Crystal record: Tl2ZnTiS4 (C2/m)

The starting structure is that of TlBiSe2 (R-3m), with Se replaced by S and Bi replaced by equal parts of Zn and Ti in one ordered arrangement.

How was it computed?
Structure relaxed by PBE in the program GPAW. Also run on that structure: GLLB-SC (GPAW). Relaxed separately: the machine-learned potential PET-MAD-S 1.6.

Computing times, on virtual CPUs of a shared server
Method | k-points | One run
PBE (GPAW) | 7×7×4 | 4 min on 8 CPUs
GLLB-SC (GPAW) | 7×7×4 | 12 min on 2 CPUs
PET-MAD-S 1.6 | n/a | under 1 s on 1 CPU
One run is the wall time to compute the 8-atom cell from scratch, at fixed geometry with those k-points, plus any analysis of its bands, orbitals and charges, which differs between methods.

A machine-learned potential finds that this structure, once disturbed, distorts and gains at least 6 meV per atom. Spin-orbit coupling is left out of the properties listed below, though the crystal holds Tl. The formation energy's elemental references include the S8 molecule. In PBE, the valence edge lies off the points of symmetry and was only roughly located, which at times puts the hole mass 10% or more off.

Where are the atoms?
The crystal is monoclinic, C2/m (No. 12), with a = 14.871 Å, b = 3.607 Å, c = 6.685 Å, β = 97.1°. Its sites are S 4i (0.0990, 0, 0.398), 4i (0.4197, 0, 0.152); Ti 2d (0, 1/2, 1/2); Zn 2a (0, 0, 0); Tl 4i (0.2369, 0, 0.759). Ti has 6 S at 2.47 to 2.48 Å; Tl has 3 S at 2.97 to 3.06 Å; Zn has 6 S at 2.45 to 2.88 Å.

What does the calculation predict?
Property | PBE | GLLB-SC | PET-MAD-S 1.6
Band gap (eV) | 0.44 | 1.03 | n/a
Formation energy (eV/atom) | −0.740 | n/a | −0.951
Volume per atom (Å³) | 22.24 | n/a | 22.06
Bulk modulus (GPa) | n/a | n/a | 35
Harmonic-mean hole mass (m_e) | 0.56 | 0.63 | n/a

In PBE the gap is nearly direct; the valence edge is mainly S p; the conduction edge is mainly Ti d.

What is known of its stability?
At 0 K, PET-MAD-S 1.6 finds it unstable, with imaginary vibration at the zone centre (down to 41i cm⁻¹).